Relaxed structures: BaSrTe2

In BaSrTe2, a fraction x of the Sr atoms was replaced by Ca. Every composition used one cell of 16 atoms with 4 of these sites, and the atoms and the lattice relaxed.

BaSrTe2 (R-3m), relaxed in r2SCAN (VASP):
{"group": "R-3m", "cell": {"a": 4.868, "c": 23.872}, "sites": [["Ba", "3a", 0, 0, 0], ["Sr", "3b", 0, 0, 0.5], ["Te", "6c", 0, 0, 0.2458]]}

BaSrTe2 (R-3m), relaxed in PBEsol (VASP):
{"group": "R-3m", "cell": {"a": 4.793, "c": 23.488}, "sites": [["Ba", "3a", 0, 0, 0], ["Sr", "3b", 0, 0, 0.5], ["Te", "6c", 0, 0, 0.2459]]}

Ba4Sr3CaTe8 (R-3m), relaxed in PBEsol (VASP):
{"group": "R-3m", "cell": {"a": 9.533, "c": 23.363}, "sites": [["Ba", "3b", 0, 0, 0.5], ["Ba", "9d", 0, 0.5, 0.5], ["Ca", "3a", 0, 0, 0], ["Sr", "9e", 0, 0.5, 0], ["Te", "6c", 0, 0, 0.2542], ["Te", "18h", 0.0056, 0.5028, 0.7445]]}

Ba2SrCaTe4 (P2/m), relaxed in PBEsol (VASP):
{"group": "P2/m", "cell": {"a": 8.208, "b": 4.739, "c": 8.214, "beta": 109.46}, "sites": [["Ba", "1a", 0, 0, 0], ["Ba", "1e", 0.5, 0.5, 0], ["Ca", "1f", 0, 0.5, 0.5], ["Sr", "1g", 0.5, 0, 0.5], ["Te", "2m", 0.2375, 0, 0.7293], ["Te", "2n", 0.2499, 0.5, 0.2668]]}

Ba4SrCa3Te8 (R-3m), relaxed in PBEsol (VASP):
{"group": "R-3m", "cell": {"a": 9.419, "c": 23.101}, "sites": [["Ba", "3a", 0, 0, 0], ["Ba", "9e", 0, 0.5, 0], ["Ca", "9d", 0, 0.5, 0.5], ["Sr", "3b", 0, 0, 0.5], ["Te", "6c", 0, 0, 0.2417], ["Te", "18h", 0.0057, 0.5028, 0.757]]}

BaCaTe2 (R-3m), relaxed in r2SCAN (VASP):
{"group": "R-3m", "cell": {"a": 4.75, "c": 23.359}, "sites": [["Ba", "3a", 0, 0, 0], ["Ca", "3b", 0, 0, 0.5], ["Te", "6c", 0, 0, 0.2416]]}

BaCaTe2 (R-3m), relaxed in PBEsol (VASP):
{"group": "R-3m", "cell": {"a": 4.679, "c": 22.967}, "sites": [["Ba", "3a", 0, 0, 0], ["Ca", "3b", 0, 0, 0.5], ["Te", "6c", 0, 0, 0.2416]]}
